Relaxed structures: NbNO

A uniaxial stress strained NbNO along [110]. Positive strain is tensile. Indices refer to the conventional cell of the ordered crystal (I41md). The atoms and the rest of the lattice relaxed, so that the only stress is the imposed one.

NbNO (I41md), -1% uniaxial strain along [110], relaxed in PBE (Quantum ESPRESSO):
{"group": "Fdd2", "cell": {"a": 5.511, "b": 5.594, "c": 10.412}, "sites": [["N", "8a", 0, 0, 0.9519], ["Nb", "8a", 0, 0, 0.7669], ["O", "8a", 0, 0, 0.5312]]}

NbNO (I41md), +1% uniaxial strain along [110], relaxed in PBE (Quantum ESPRESSO):
{"group": "Fdd2", "cell": {"a": 5.54, "b": 5.622, "c": 10.339}, "sites": [["N", "8a", 0, 0, 0.2973], ["Nb", "8a", 0, 0, 0.483], ["O", "8a", 0, 0, 0.7197]]}

NbNO (I41md), +2% uniaxial strain along [110], relaxed in PBE (Quantum ESPRESSO):
{"group": "Fdd2", "cell": {"a": 5.512, "b": 5.678, "c": 10.305}, "sites": [["N", "8a", 0, 0, 0.2969], ["Nb", "8a", 0, 0, 0.4831], ["O", "8a", 0, 0, 0.72]]}

NbNO (I41md), +2% uniaxial strain along [110], other dimensions held, relaxed in PBE (Quantum ESPRESSO):
{"group": "Fdd2", "cell": {"a": 5.567, "b": 5.678, "c": 10.376}, "sites": [["N", "8a", 0, 0, 0.2975], ["Nb", "8a", 0, 0, 0.4824], ["O", "8a", 0, 0, 0.7202]]}
